Computed properties of Mn2FeGe (P4/mmm)

The starting structure is a calculated one from the Alexandria database (agm001215109).

The geometry is from PBEsol (VASP, 500 eV cutoff) under symmetry constraints. Values from the machine-learned potential MACE-MPA-0 follow a separate relaxation.

Computing times, on virtual CPUs of a shared Intel Xeon server
Method | k-points | One run
PBEsol (VASP) | 10×10×10 | not given
r2SCAN (VASP) | 10×10×10 | not given
rMS-RPBEl (VASP) | 10×10×10 | not given
RPA@PBEsol (VASP) | n/a | not given
MACE-MPA-0 | n/a | under 1 s on 1 CPU
PBEsol+DMFT (w2dynamics) | 16×16×16 | 9.4 min on 8 CPUs
One run is the wall time to compute the 4-atom cell from scratch, at fixed geometry with those k-points, plus any analysis of its bands, orbitals and charges, which differs between methods. The RPA's time for a cell covers about twenty starts of its program, on the primitive cell and several k-meshes, which count as one run. DMFT's k-points and times are for primitive cells, which can have fewer atoms, and one run covers its bands and all the iterations of its loop.

The formation energy's elemental references include antiferromagnetic fcc Mn. The anisotropy is the energy with the spins across an axis, as a mean over such directions, less that with them along it. Here that axis is the crystal's main axis of symmetry. It is the spin-orbit part alone, with no dipolar or shape energy, for a perfectly ordered crystal at 0 K, from the magnetic force theorem on a finer k-mesh than the one listed (in the first method, 18×18×18). In tests on 17 metals, PBEsol gave the measured sign for 16, but came within a factor of two for only 10. Bulk Mn2FeGe was computed with parallel spins. At its relaxed geometry under PBEsol, the lower of two antiparallel starts ends about 50 meV per magnetic atom higher, and no other order was tried.

Formation energy (eV/atom): PBEsol gives −0.127, MACE-MPA-0 gives −0.090
Spin moment per atom (μB): PBEsol gives 1.45
Volume per atom (Å³): PBEsol gives 11.64, MACE-MPA-0 gives 12.22
Magnetocrystalline anisotropy (positive for an easy axis), in meV/atom: PBEsol gives 0.025

It has no band gap in PBEsol, and the states at the Fermi level are mainly Mn d and Fe d. r2SCAN in the program VASP disagrees on the spin moment per atom, giving 2.06 μB. Dynamical mean-field theory (PBEsol+DMFT in w2dynamics; U = 6.6 eV and J = 0.82 eV on Fe d; U = 6 eV and J = 0.76 eV on Mn d) describes the paramagnet at 600 K. Such results depend on U and J. The paramagnet is a bad metal, in which d electrons of Mn and Fe scatter too strongly to form quasiparticles, so it has no mass enhancement. It has unscreened d moments of up to 2.1 μB.

A sample of this composition has been made, with a cell that fits P63/mmc (Aryal et al., 2021).

At 0 K, PBEsol finds no imaginary vibration at the zone centre. The RPA's numerical error is about 5 meV per atom in a crystal with a clear gap and 15 in one without (40 in a magnetic metal), or at times three times that, so it doesn't resolve smaller differences. Its formation energies count from magnetic elements whose own energies can be 0.1 to 0.2 eV per atom off. In RPA@PBEsol (VASP), at the PBEsol geometry and so with some strain energy, this crystal's formation energy from the elements is −0.113 eV/atom.

data_Mn2FeGe
_symmetry_space_group_name_H-M 'P4/mmm'
_symmetry_Int_Tables_number 123
_cell_length_a 3.627
_cell_length_b 3.627
_cell_length_c 3.539
_cell_angle_alpha 90
_cell_angle_beta 90
_cell_angle_gamma 90
loop_
_atom_site_label
_atom_site_fract_x
_atom_site_fract_y
_atom_site_fract_z
Mn1 0 0.5 0.5
Fe1 0 0 0
Ge1 0.5 0.5 0